Relaxed structures: YCuSe2

Films of YCuSe2 with (11-20) faces were cut to different thicknesses. Each has the bulk's composition, and bare surfaces. Indices refer to the conventional cell of the ordered crystal (P3m1). The in-plane lattice was held at the bulk's, and all atoms relaxed.

The (11-20) surface of YCuSe2 (P3m1), 4.0 Å film, relaxed in HSE06 (VASP):
8
Lattice="6.4413 0 0 0 7.0856 0 0 0 15.0184" pbc="T T F"
Se 4.878 5.555 6.151
Se 1.622 1.308 6.437
Cu 2.776 6.288 7.031
Y 6.314 3.382 7.058
Cu 2.776 2.746 7.987
Y 6.314 6.925 7.961
Se 1.622 4.851 8.581
Se 4.878 2.012 8.868

The (11-20) surface of YCuSe2 (P3m1), 4.0 Å film, relaxed in PBEsol (GPAW):
8
Lattice="6.3208 0 0 0 6.9919 0 0 0 15.0184" pbc="T T F"
Se 4.768 5.52 6.152
Se 1.627 1.26 6.423
Y 6.198 3.333 7.028
Cu 2.705 6.202 7.073
Cu 2.705 2.706 7.945
Y 6.198 6.829 7.991
Se 1.627 4.756 8.595
Se 4.768 2.024 8.867

The (11-20) surface of YCuSe2 (P3m1), 4.0 Å film, relaxed in r2SCAN (VASP):
8
Lattice="6.4075 0 0 0 7.0675 0 0 0 15.0184" pbc="T T F"
Se 4.826 5.559 6.168
Se 1.651 1.284 6.432
Y 6.288 3.372 7.033
Cu 2.744 6.276 7.067
Cu 2.744 2.743 7.951
Y 6.288 6.906 7.985
Se 1.651 4.817 8.587
Se 4.826 2.025 8.85

The (11-20) surface of YCuSe2 (P3m1), 6.1 Å film, relaxed in HSE06 (VASP):
12
Lattice="6.4413 0 0 0 7.0856 0 0 0 17.0368" pbc="T T F"
Se 5.002 5.706 6.302
Se 1.5 1.173 6.441
Y 6.421 3.451 6.683
Cu 2.893 6.431 7.031
Cu 2.312 2.166 8.518
Se 4.792 2.276 8.518
Se 1.702 4.664 8.518
Y 6.335 6.97 8.518
Cu 2.893 6.431 10.005
Y 6.421 3.451 10.353
Se 1.5 1.173 10.596
Se 5.002 5.706 10.735

The (11-20) surface of YCuSe2 (P3m1), 6.1 Å film, relaxed in PBEsol (GPAW):
12
Lattice="6.3208 0 0 0 6.9919 0 0 0 17.0368" pbc="T T F"
Se 4.871 5.657 6.33
Se 1.497 1.143 6.423
Y 6.312 3.418 6.695
Cu 2.827 6.365 7.204
Cu 2.246 2.067 8.518
Se 4.681 2.26 8.518
Se 1.724 4.568 8.518
Y 6.229 6.885 8.518
Cu 2.827 6.365 9.833
Y 6.312 3.418 10.342
Se 1.497 1.143 10.613
Se 4.871 5.657 10.707

The (11-20) surface of YCuSe2 (P3m1), 6.1 Å film, relaxed in r2SCAN (VASP):
12
Lattice="6.4075 0 0 0 7.0675 0 0 0 17.0368" pbc="T T F"
Se 4.93 5.703 6.322
Se 1.53 1.165 6.432
Y 6.393 3.451 6.673
Cu 2.867 6.428 7.173
Cu 2.306 2.104 8.518
Se 4.759 2.283 8.518
Se 1.721 4.633 8.518
Y 6.302 6.958 8.518
Cu 2.867 6.428 9.863
Y 6.393 3.451 10.364
Se 1.53 1.165 10.605
Se 4.93 5.703 10.715

The (11-20) surface of YCuSe2 (P3m1), 8.1 Å film, relaxed in HSE06 (VASP):
16
Lattice="6.4413 0 0 0 7.0856 0 0 0 19.0552" pbc="T T F"
Se 4.99 5.71 6.213
Se 1.585 1.23 6.412
Y 6.414 3.465 6.784
Cu 2.836 6.332 6.997
Y 6.356 6.988 8.262
Cu 2.445 2.34 8.363
Se 1.691 4.724 8.519
Se 4.864 2.276 8.612
Se 4.864 5.819 10.443
Se 1.691 1.181 10.536
Cu 2.445 5.883 10.692
Y 6.356 3.446 10.793
Cu 2.836 2.79 12.058
Y 6.414 7.008 12.271
Se 1.585 4.773 12.643
Se 4.99 2.167 12.842

The (11-20) surface of YCuSe2 (P3m1), 8.1 Å film, relaxed in PBEsol (GPAW):
16
Lattice="6.3208 0 0 0 6.9919 0 0 0 19.0552" pbc="T T F"
Se 4.876 5.663 6.264
Se 1.597 1.205 6.422
Y 6.304 3.425 6.801
Cu 2.764 6.256 7.084
Y 6.266 6.908 8.307
Cu 2.337 2.272 8.419
Se 1.715 4.643 8.536
Se 4.74 2.258 8.608
Se 4.74 5.754 10.448
Se 1.715 1.147 10.519
Cu 2.337 5.768 10.636
Y 6.266 3.412 10.748
Cu 2.764 2.76 11.971
Y 6.304 6.921 12.255
Se 1.597 4.701 12.633
Se 4.876 2.167 12.792

The (11-20) surface of YCuSe2 (P3m1), 8.1 Å film, relaxed in r2SCAN (VASP):
16
Lattice="6.4075 0 0 0 7.0675 0 0 0 19.0552" pbc="T T F"
Se 4.929 5.702 6.229
Se 1.623 1.22 6.424
Y 6.398 3.462 6.765
Cu 2.797 6.307 7.039
Y 6.325 6.977 8.275
Cu 2.409 2.322 8.395
Se 1.716 4.706 8.526
Se 4.821 2.286 8.591
Se 1.716 1.172 10.529
Se 4.821 5.819 10.464
Cu 2.409 5.856 10.66
Y 6.325 3.443 10.78
Cu 2.797 2.773 12.016
Y 6.398 6.996 12.29
Se 1.623 4.754 12.631
Se 4.929 2.168 12.826
